Crystal record: BiTaSe4 (Cm)

The starting structure is that of MoSe2 (R3m), with Mo replaced by equal parts of Bi and Ta in one ordered arrangement.

PBE+D3(BJ): plane-wave DFT (VASP), gave the structure

Computing times, on virtual CPUs of a shared server
Method | k-points | One run
PBE+D3(BJ) (VASP) | 10×5×10 | 2.9 min on 2 CPUs
One run is the wall time to compute the 6-atom cell from scratch, at fixed geometry with those k-points, plus any analysis of its bands, orbitals and charges, which differs between methods.

The density of states is a broadened average over interpolated bands, and can be 20% or more from the value at the Fermi level itself.

Property | PBE+D3(BJ)
Formation energy (eV/atom) | −0.409
Volume per atom (Å³) | 25.09
Density of states at E_F (states/eV per atom) | 0.34

It has no band gap in PBE+D3(BJ), and the states at the Fermi level are mainly Se p.

The crystal is monoclinic (Cm). Its primitive cell in POSCAR format:
BiTaSe4
1.0
0 3.624 0
-0.9294 0 6.7197
6.2205 -1.812 -0.2813
Se Ta Bi
4 1 1
Direct
0.6404 0.1743 0.2807
0.3572 0.0682 0.7144
0.1365 0.738 0.273
0.8684 0.668 0.7369
0.5094 0.8471 0.0189
0.989 0.338 0.9781